Relaxed structures: SnGe2SeTe2

In SnGe2SeTe2, a fraction x of the Se atoms was replaced by S. Every composition used one cell of 24 atoms with 4 of these sites, and the atoms and the lattice relaxed.

Sn2Ge4SeSTe4 (Pm), relaxed in PBE (VASP):
{"group": "Pm", "cell": {"a": 7.301, "b": 4.215, "c": 10.928, "beta": 90.05}, "sites": [["Ge", "1a", 0.3303, 0, 0.3227], ["Ge", "1a", 0.6659, 0, 0.6594], ["Ge", "1b", 0.1684, 0.5, 0.6573], ["Ge", "1b", 0.8366, 0.5, 0.3246], ["S", "1b", 0.8314, 0.5, 0.8452], ["Se", "1a", 0.334, 0, 0.8363], ["Sn", "1a", 0.9908, 0, 0.9656], ["Sn", "1b", 0.5091, 0.5, 0.9688], ["Te", "1a", 0.6668, 0, 0.1896], ["Te", "1a", 0.9999, 0, 0.5209], ["Te", "1b", 0.1662, 0.5, 0.1867], ["Te", "1b", 0.5006, 0.5, 0.523]]}

SnGe2STe2 (P3m1), relaxed in PBE (VASP):
{"group": "P3m1", "cell": {"a": 4.191, "c": 10.856}, "sites": [["Ge", "1b", "1/3", "2/3", 0.3377], ["Ge", "1c", "2/3", "1/3", 0.6768], ["S", "1c", "2/3", "1/3", 0.1578], ["Sn", "1a", 0, 0, 0.0376], ["Te", "1a", 0, 0, 0.4759], ["Te", "1b", "1/3", "2/3", 0.8141]]}
